Trigonal Nb5TiN6 from first principles

Nb5TiN6 was derived from Hf5TiN6 (P-3m1; itself made from HfN by substitution) by replacing Hf by Nb.

How was it computed?
We optimised the atoms and lattice with plane-wave PBE in Quantum ESPRESSO, keeping the symmetry. For comparison we relaxed it with the machine-learned potential SevenNet-l3i5.

Computing times, on virtual CPUs of a shared Intel Xeon (Granite Rapids) server
Method | k-points | One run
PBE (Quantum ESPRESSO) | 12×12×2 | 3.7 min on 8 CPUs
r2SCAN+SOC (our DFT code) | 12×12×2 | not given
SevenNet-l3i5 | n/a | 1.2 s on 1 CPU
One run is the wall time to compute the 12-atom cell from scratch, at fixed geometry with those k-points, plus any analysis of its bands, orbitals and charges, which differs between methods.

A machine-learned potential finds that this structure, once disturbed, distorts and gains at least 58 meV per atom. The density of states is a broadened average over interpolated bands, and can be 20% or more from the value at the Fermi level itself.

Where are the atoms?
The crystal is trigonal (P-3m1). Its primitive cell in POSCAR format:
Nb5TiN6
1.0
1.549 -2.6829 0
1.549 2.6829 0
0 0 15.2924
N Ti Nb
6 1 5
Direct
0 0 0.248
0.3333 0.6667 0.0774
0.6667 0.3333 0.9226
0 0 0.752
0.3333 0.6667 0.5837
0.6667 0.3333 0.4163
0 0 0
0.3333 0.6667 0.3323
0.6667 0.3333 0.1624
0.3333 0.6667 0.8376
0.6667 0.3333 0.6677
0 0 0.5

What does the calculation predict?
Property | PBE | SevenNet-l3i5
Formation energy (eV/atom) | −1.116 | −1.052
Volume per atom (Å³) | 10.59 | 10.83
Bulk modulus (GPa) | n/a | 280
Density of states within 0.4 eV of E_F (states/eV per atom) | 0.47 | n/a

It has no band gap in PBE, and the states at the Fermi level are mainly Nb d.

What is known of its stability?
At 0 K, SevenNet-l3i5 finds it unstable, with imaginary vibration in a supercell of 48 atoms (down to 156i cm⁻¹).